Relaxed structures: ZnS

A uniaxial stress strained ZnS along [11-20]. Positive strain is tensile. The atoms and the rest of the lattice relaxed, so that the only stress is the imposed one.

ZnS (P63mc), -1.5% uniaxial strain along [11-20], relaxed in PBEsol (GPAW):
{"group": "Cmc2_1", "cell": {"a": 3.729, "b": 6.598, "c": 31.025}, "sites": [["S", "4a", 0, 0.0051, 0.6253], ["S", "4a", 0, 0.0063, 0.4251], ["S", "4a", 0, 0.3228, 0.0251], ["S", "4a", 0, 0.3347, 0.7252], ["S", "4a", 0, 0.3358, 0.3252], ["Zn", "4a", 0, 0.0043, 0.6999], ["Zn", "4a", 0, 0.0076, 0.4997], ["Zn", "4a", 0, 0.3253, 0.0999], ["Zn", "4a", 0, 0.3338, 0.7999], ["Zn", "4a", 0, 0.3367, 0.3998]]}

ZnS (P63mc), +1.5% uniaxial strain along [11-20], relaxed in PBEsol (GPAW):
{"group": "Cmc2_1", "cell": {"a": 3.843, "b": 6.519, "c": 30.837}, "sites": [["S", "4a", 0, 0.0025, 0.625], ["S", "4a", 0, 0.0041, 0.4248], ["S", "4a", 0, 0.3315, 0.8249], ["S", "4a", 0, 0.3333, 0.2249], ["S", "4a", 0, 0.341, 0.5248], ["Zn", "4a", 0, 0.0028, 0.7002], ["Zn", "4a", 0, 0.0048, 0.5], ["Zn", "4a", 0, 0.3321, 0.9001], ["Zn", "4a", 0, 0.3324, 0.3002], ["Zn", "4a", 0, 0.3385, 0.6001]]}

ZnS (P63mc), +3% uniaxial strain along [11-20], relaxed in PBEsol (GPAW):
{"group": "Cmc2_1", "cell": {"a": 3.9, "b": 6.476, "c": 30.752}, "sites": [["S", "4a", 0, 0.0124, 0.6249], ["S", "4a", 0, 0.0145, 0.4247], ["S", "4a", 0, 0.3278, 0.8247], ["S", "4a", 0, 0.3298, 0.2248], ["S", "4a", 0, 0.3574, 0.5246], ["Zn", "4a", 0, 0.0093, 0.7004], ["Zn", "4a", 0, 0.0184, 0.5001], ["Zn", "4a", 0, 0.3245, 0.9002], ["Zn", "4a", 0, 0.3331, 0.3003], ["Zn", "4a", 0, 0.3513, 0.6002]]}

ZnS (P63mc), +3% uniaxial strain along [11-20], other dimensions held, relaxed in PBEsol (GPAW):
{"group": "Cmc2_1", "cell": {"a": 3.9, "b": 6.557, "c": 30.933}, "sites": [["S", "4a", 0, 0.0082, 0.6249], ["S", "4a", 0, 0.0097, 0.4247], ["S", "4a", 0, 0.3296, 0.8248], ["S", "4a", 0, 0.331, 0.2248], ["S", "4a", 0, 0.3494, 0.5246], ["Zn", "4a", 0, 0.0062, 0.7003], ["Zn", "4a", 0, 0.0123, 0.5001], ["Zn", "4a", 0, 0.3274, 0.9002], ["Zn", "4a", 0, 0.3332, 0.3003], ["Zn", "4a", 0, 0.3453, 0.6002]]}
